Crystal record: Hf3V2Al3 (P63/mcm)

Hf3V2Al3 was built from Ti3Nb2Al3 (P63/mcm; itself made from Hf3Nb2Ga3 by substitution) by replacing Ti by Hf, then replacing Nb by V.

We optimised the atoms and lattice with plane-wave PBEsol in VASP, keeping the symmetry. For comparison we relaxed it with the machine-learned potential MACE-MPA-0.

Computing times, on virtual CPUs of a shared server
Method | k-points | One run
PBEsol (VASP) | 5×5×6 | 4.4 min on 2 CPUs
MACE-MPA-0 | n/a | under 1 s on 1 CPU
One run is the wall time to compute the 16-atom cell from scratch, at fixed geometry with those k-points, plus any analysis of its bands, orbitals and charges, which differs between methods.

The density of states is a broadened average over interpolated bands, and can be 20% or more from the value at the Fermi level itself.

data_Hf3V2Al3
_symmetry_space_group_name_H-M 'P63/mcm'
_symmetry_Int_Tables_number 193
_cell_length_a 7.86
_cell_length_b 7.86
_cell_length_c 5.09
_cell_angle_alpha 90
_cell_angle_beta 90
_cell_angle_gamma 120
loop_
_atom_site_label
_atom_site_fract_x
_atom_site_fract_y
_atom_site_fract_z
Al1 0 0.4105 0.25
Hf1 0 0.2376 0.75
V1 0.3333 0.6667 0

At 0 K, MACE-MPA-0 finds no imaginary vibration in a supercell of 32 atoms.

Method | Formation energy (eV/atom) | Volume per atom (Å³) | Bulk modulus (GPa) | Density of states within 0.4 eV of E_F (states/eV per atom)
PBEsol | −0.278 | 17.02 | n/a | 0.90
MACE-MPA-0 | −0.284 | 17.42 | 127 | n/a

It has no band gap in PBEsol, and the states at the Fermi level are mainly V d and Hf d.